Relaxed structures: Cs2YAgF6

In Cs2YAgF6, one Ag atom in 4 was replaced by Cd or Au. All runs used one cell of 40 atoms, in which the atoms and the lattice relaxed.

Cs2YAgF6 (Fm-3m), relaxed in r2SCAN+rVV10:
{"group": "Fm-3m", "cell": {"a": 9.152}, "sites": [["Ag", "4a", 0, 0, 0], ["Cs", "8c", 0.25, 0.25, 0.25], ["F", "24e", 0, 0, 0.2641], ["Y", "4b", 0, 0, 0.5]]}

Cd substituting for Ag in Cs2YAgF6 (Fm-3m), 1 in 4, spin-polarized, relaxed in r2SCAN:
{"group": "Pm-3m", "cell": {"a": 9.267}, "sites": [["Ag", "3c", 0, 0.5, 0.5], ["Cd", "1a", 0, 0, 0], ["Cs", "8g", 0.2519, 0.2519, 0.2519], ["F", "6e", 0, 0, 0.2677], ["F", "6f", 0.2659, 0.5, 0.5], ["F", "12h", 0, 0.2346, 0.5], ["Y", "1b", 0.5, 0.5, 0.5], ["Y", "3d", 0, 0, 0.5]]}

Cd substituting for Ag in Cs2YAgF6 (Fm-3m), 1 in 4, spin-polarized, relaxed in PBE:
{"group": "Pm-3m", "cell": {"a": 9.434}, "sites": [["Ag", "3c", 0, 0.5, 0.5], ["Cd", "1a", 0, 0, 0], ["Cs", "8g", 0.2517, 0.2517, 0.2517], ["F", "6e", 0, 0, 0.2699], ["F", "6f", 0.2683, 0.5, 0.5], ["F", "12h", 0, 0.2322, 0.5], ["Y", "1b", 0.5, 0.5, 0.5], ["Y", "3d", 0, 0, 0.5]]}

Cd substituting for Ag in Cs2YAgF6 (Fm-3m), 1 in 4, spin-polarized, relaxed in r2SCAN+rVV10:
{"group": "Pm-3m", "cell": {"a": 9.194}, "sites": [["Ag", "3c", 0, 0.5, 0.5], ["Cd", "1a", 0, 0, 0], ["Cs", "8g", 0.252, 0.252, 0.252], ["F", "6e", 0, 0, 0.2666], ["F", "6f", 0.2649, 0.5, 0.5], ["F", "12h", 0, 0.2356, 0.5], ["Y", "1b", 0.5, 0.5, 0.5], ["Y", "3d", 0, 0, 0.5]]}

Au substituting for Ag in Cs2YAgF6 (Fm-3m), 1 in 4, relaxed in r2SCAN:
{"group": "Pm-3m", "cell": {"a": 9.245}, "sites": [["Ag", "3c", 0, 0.5, 0.5], ["Au", "1a", 0, 0, 0], ["Cs", "8g", 0.2499, 0.2499, 0.2499], ["F", "6e", 0, 0, 0.267], ["F", "6f", 0.2654, 0.5, 0.5], ["F", "12h", 0, 0.2346, 0.5], ["Y", "1b", 0.5, 0.5, 0.5], ["Y", "3d", 0, 0, 0.5]]}

Au substituting for Ag in Cs2YAgF6 (Fm-3m), 1 in 4, relaxed in PBE:
{"group": "Pm-3m", "cell": {"a": 9.408}, "sites": [["Ag", "3c", 0, 0.5, 0.5], ["Au", "1a", 0, 0, 0], ["Cs", "8g", 0.2499, 0.2499, 0.2499], ["F", "6e", 0, 0, 0.2689], ["F", "6f", 0.2677, 0.5, 0.5], ["F", "12h", 0, 0.2323, 0.5], ["Y", "1b", 0.5, 0.5, 0.5], ["Y", "3d", 0, 0, 0.5]]}

Au substituting for Ag in Cs2YAgF6 (Fm-3m), 1 in 4, relaxed in r2SCAN+rVV10:
{"group": "Pm-3m", "cell": {"a": 9.173}, "sites": [["Ag", "3c", 0, 0.5, 0.5], ["Au", "1a", 0, 0, 0], ["Cs", "8g", 0.2499, 0.2499, 0.2499], ["F", "6e", 0, 0, 0.2661], ["F", "6f", 0.2644, 0.5, 0.5], ["F", "12h", 0, 0.2357, 0.5], ["Y", "1b", 0.5, 0.5, 0.5], ["Y", "3d", 0, 0, 0.5]]}
